Crystal record: SrCa3Ir2Ag2N2 (Pmna)

SrCa3Ir2Ag2N2 was modelled from Ca2RhAgN (P4/mmm) by replacing 25% of the Ca by Sr in an ordered pattern, then replacing Rh by Ir, then rearranging the Sr and Ca atoms into a pattern of space group Pmna.

r2SCAN: meta-GGA DFT (our DFT code), gave the structure
PBEsol: plane-wave DFT (our DFT code), relaxed for itself

Computing times, on virtual CPUs of a shared AMD EPYC server
Method | k-points | One run
r2SCAN (our DFT code) | 4×4×4 | 98 s on 2 CPUs
r2SCAN (VASP) | 4×4×4 | not given
PBEsol (our DFT code) | 4×4×4 | 1.8 min on 1 CPU
r2SCAN+SOC (our DFT code) | 4×4×4 | 2.6 min on 6 CPUs
HSE06 (our DFT code) | 4×4×4 | 1.7 min on 8 CPUs
One run is the wall time to compute the 20-atom cell from scratch, at fixed geometry with those k-points, plus any analysis of its bands, orbitals and charges, which differs between methods.

The density of states is a broadened average over interpolated bands, and can be 20% or more from the value at the Fermi level itself. The k-mesh alone can make changes of about 3% in the density of states, so its trend here is hardly resolved.

The crystal is orthorhombic (Pmna). Its primitive cell in extended XYZ format, in Å:
20
Lattice="-5.1456 5.1456 0 5.1635 5.1635 0 0 0 -7.5375" pbc="T T T"
N 0.046 10.17 -5.653
N -0.072 5.125 -1.884
N 0.099 10.223 -1.884
N -0.02 5.178 -5.653
Sr 0.004 2.519 -5.653
Sr 2.586 5.101 -1.884
Ca 0.013 7.674 -1.884
Ca 0.013 7.674 -5.653
Ca 0.004 2.519 -1.884
Ca -2.568 5.092 -5.653
Ca -2.568 5.092 -1.884
Ca 2.586 5.101 -5.653
Ir 0.085 10.184 0
Ir -0.058 5.163 -3.769
Ir 0.085 10.184 -3.769
Ir -0.058 5.163 0
Ag 2.505 7.764 -3.769
Ag -2.478 7.584 0
Ag -2.478 7.584 -3.769
Ag 2.505 7.764 0

Property | Method and value
Formation energy (eV/atom) | r2SCAN gives −0.621, PBEsol gives −0.574
Volume per atom (Å³) | r2SCAN gives 20.03, PBEsol gives 19.47
Bulk modulus (GPa) | PBEsol gives 85
Density of states within 0.4 eV of E_F (states/eV per atom) | r2SCAN gives 0.37, PBEsol gives 0.38

It has no band gap in r2SCAN. It has none in HSE06 either.

At 0 K, PBEsol finds no imaginary vibration at the zone centre. In r2SCAN another ordering, of space group Cmmm, lies 6 meV/atom lower.